Relaxed structures: Cu5As2O10

One point defect at a time was put into Cu5As2O10: Cu vacancy (site 3 of 3); Cu-on-As antisite. The perfect cell has 34 atoms. Its lattice was held, and the atoms relaxed.

Cu5As2O10 (P-1), spin-polarized, relaxed in r2SCAN:
{"group": "P-1", "cell": {"a": 5.151, "b": 6.204, "c": 6.305, "alpha": 100.47, "beta": 95.95, "gamma": 95.38}, "sites": [["As", "2i", 0.4103, 0.6626, 0.7702], ["Cu", "1a", 0, 0, 0], ["Cu", "2i", 0.1365, 0.6636, 0.2191], ["Cu", "2i", 0.2695, 0.1197, 0.5697], ["O", "2i", 0.0186, 0.9442, 0.2837], ["O", "2i", 0.1993, 0.4326, 0.6629], ["O", "2i", 0.2821, 0.3891, 0.1562], ["O", "2i", 0.296, 0.8055, 0.9906], ["O", "2i", 0.4168, 0.8183, 0.571]]}

Cu5As2O10 (P-1), spin-polarized, relaxed in HSE06:
{"group": "P-1", "cell": {"a": 5.201, "b": 6.23, "c": 6.35, "alpha": 99.38, "beta": 94.48, "gamma": 94.91}, "sites": [["As", "2i", 0.405, 0.6589, 0.7677], ["Cu", "1a", 0, 0, 0], ["Cu", "2i", 0.1435, 0.6654, 0.2223], ["Cu", "2i", 0.2563, 0.121, 0.5555], ["O", "2i", 0.0235, 0.9427, 0.2861], ["O", "2i", 0.1987, 0.435, 0.6689], ["O", "2i", 0.2862, 0.8015, 0.9818], ["O", "2i", 0.295, 0.3964, 0.1595], ["O", "2i", 0.4227, 0.814, 0.5707]]}

A neutral Cu vacancy (site 3 of 3) in Cu5As2O10 (P-1), 34-atom cell, spin-polarized, relaxed in r2SCAN:
33
Lattice="-4.4706 1.2199 -6.1711 4.5783 6.1697 0.0195 1.2524 -4.9651 -6.1484" pbc="T T T"
Cu 1.333 2.401 -12.284
O -1.961 -1.523 -11.323
O 1.291 1.776 -10.58
O 0.413 -0.597 -10.171
O -0.405 -3.134 -9.595
Cu -0.14 1.227 -9.541
O -1.914 0.679 -8.807
O 1.476 4.444 -8.319
O 0.708 1.864 -7.836
Cu 0.26 -2.733 -7.67
As -2.152 -0.575 -7.627
As 3.105 -0.646 -7.633
Cu -0.005 3.564 -7.48
O -0.618 -1.097 -7.158
O 2.202 0.034 -6.319
O -2.888 0.135 -6.229
Cu 0.645 1.178 -6.185
O 4.281 2.35 -6.005
O -0.84 2.4 -6.034
O 1.886 3.494 -5.188
Cu 1.511 -1.141 -4.79
As 3.419 3.028 -4.686
Cu 0.964 5.119 -4.654
As -1.671 3.026 -4.65
O 0.634 0.523 -4.457
O -0.27 -1.826 -4.12
Cu -0.955 -0.038 -3.579
O 3.29 1.837 -3.458
O 1.996 5.396 -2.786
Cu 1.612 1.245 -2.575
O 0.955 2.989 -2.034
O 0.037 0.602 -1.72
O 3.366 3.919 -0.863

A neutral Cu vacancy (site 3 of 3) in Cu5As2O10 (P-1), 34-atom cell, spin-polarized, relaxed in PBEsol (doubtful):
33
Lattice="-4.4546 1.2176 -6.1407 4.6028 6.2042 -0.0011 1.2339 -4.9538 -6.1077" pbc="T T T"
Cu 1.392 2.499 -12.175
O -1.994 -1.543 -11.275
O 1.28 1.722 -10.526
O 0.423 -0.571 -10.156
Cu -0.029 1.244 -9.327
O -1.832 0.77 -8.663
O 1.44 4.561 -8.306
O 0.817 1.988 -7.806
Cu 0.204 -2.769 -7.643
As -2.15 -0.547 -7.547
Cu 0.025 3.623 -7.434
O -0.614 -1.131 -7.128
O 2.233 0.052 -6.275
Cu 0.689 1.211 -6.169
O -2.849 0.136 -6.095
O -0.829 2.412 -6.085
O 4.28 2.385 -5.995
O 1.854 3.509 -5.246
Cu 1.471 -1.154 -4.846
As -1.653 3.029 -4.663
As 3.393 3.07 -4.678
Cu 0.948 5.096 -4.711
O 0.611 0.502 -4.464
O -0.291 -1.8 -4.115
Cu -0.971 -0.045 -3.596
O -1.621 1.817 -3.445
O 3.25 1.903 -3.418
O 2.025 5.42 -2.822
Cu 1.62 1.272 -2.548
O 0.958 3.003 -2.065
O 0.075 0.624 -1.697
As 1.894 4.324 -1.51
O 3.414 3.936 -0.86

A neutral Cu vacancy (site 3 of 3) in Cu5As2O10 (P-1), 34-atom cell, spin-polarized, relaxed in HSE06:
33
Lattice="-4.5949 1.1382 -6.3088 4.6478 6.2195 0.1533 1.1566 -5.0529 -6.2741" pbc="T T T"
Cu 1.189 2.28 -12.406
O -2.067 -1.642 -11.468
O 1.185 1.674 -10.713
O 0.286 -0.714 -10.351
Cu -0.262 1.119 -9.653
O -2.039 0.599 -8.937
O 1.325 4.464 -8.372
O 0.625 1.809 -7.877
Cu 0.066 -2.885 -7.836
As -2.327 -0.666 -7.804
As 2.984 -0.737 -7.74
Cu -0.125 3.513 -7.551
O -0.831 -1.251 -7.337
O -3.058 0.043 -6.405
O 2.074 -0.035 -6.449
Cu 0.581 1.139 -6.243
O -0.868 2.345 -6.046
O 4.292 2.302 -5.945
O 1.907 3.471 -5.162
Cu 1.481 -1.194 -4.848
As -1.693 2.994 -4.672
As 3.427 3.009 -4.646
Cu 0.962 5.09 -4.631
O 0.601 0.464 -4.532
O -0.334 -1.888 -4.266
Cu -0.995 -0.099 -3.657
O -1.674 1.799 -3.482
O 3.283 1.845 -3.413
O 2.008 5.374 -2.77
Cu 1.591 1.243 -2.559
O 0.942 2.988 -1.993
O 0.011 0.583 -1.7
O 3.32 3.918 -0.819

A neutral Cu-on-As antisite in Cu5As2O10 (P-1), 34-atom cell, spin-polarized, relaxed in r2SCAN:
34
Lattice="-4.4706 1.2199 -6.1711 4.5783 6.1697 0.0195 1.2524 -4.9651 -6.1484" pbc="T T T"
O -2.054 -1.483 -11.274
O 1.24 1.734 -10.614
O 0.401 -0.66 -10.209
Cu -0.337 1.179 -9.755
O -0.605 -3.153 -9.609
O -1.989 0.661 -8.999
Cu 2.283 2.442 -8.7
O 1.597 4.13 -8.298
O 0.694 1.795 -7.939
Cu -2.005 -0.639 -7.625
As 3.168 -0.59 -7.557
Cu 0.628 -2.483 -7.395
Cu 0.003 3.506 -7.442
O -0.281 -0.899 -6.98
Cu 0.512 0.903 -6.283
O 2.342 0.027 -6.217
O -3.038 0.063 -6.211
Cu 1.251 -4.933 -6.145
O -0.973 2.374 -6.075
O 4.285 2.462 -6.064
O 1.828 3.484 -5.262
Cu 0.811 5.07 -4.901
As -1.753 3.004 -4.701
As 3.369 3.066 -4.738
Cu 1.525 -1.091 -4.562
O 0.558 0.527 -4.44
O -0.364 -1.843 -4.022
O 3.276 1.804 -3.58
Cu -0.966 -0.024 -3.53
Cu 1.681 1.237 -2.607
O 1.965 5.612 -2.613
O 1.049 3.087 -2.117
O 0.125 0.735 -1.675
O 3.467 3.934 -0.958

A neutral Cu-on-As antisite in Cu5As2O10 (P-1), 34-atom cell, spin-polarized, relaxed in PBEsol (doubtful):
34
Lattice="-4.4546 1.2176 -6.1407 4.6028 6.2042 -0.0011 1.2339 -4.9538 -6.1077" pbc="T T T"
Cu -3.177 -3.666 -12.207
O -2.059 -1.448 -11.156
O 1.234 1.722 -10.558
O 0.449 -0.643 -10.142
O -0.611 -3.184 -9.56
Cu -0.296 1.202 -9.63
O -1.988 0.737 -8.941
Cu 2.309 2.463 -8.693
O 1.572 4.112 -8.244
O 0.719 1.833 -7.87
Cu -2.056 -0.638 -7.605
As 3.21 -0.556 -7.516
Cu 0.005 3.516 -7.4
Cu 0.628 -2.456 -7.326
O -0.295 -0.885 -7.033
Cu 0.43 0.82 -6.313
O 2.396 0.066 -6.172
O -3 0.051 -6.119
O -0.981 2.396 -6.108
O 4.311 2.531 -6.07
O 1.802 3.512 -5.29
Cu 0.825 5.077 -4.915
As -1.718 3.017 -4.68
As 3.357 3.127 -4.741
Cu 1.581 -1.023 -4.527
O 0.509 0.522 -4.48
O -0.384 -1.818 -3.978
Cu -0.988 -0.028 -3.576
O 3.243 1.826 -3.589
Cu 1.717 1.293 -2.575
O 2.023 5.659 -2.629
O 1.064 3.095 -2.113
O 0.204 0.809 -1.633
O 3.549 3.943 -0.976
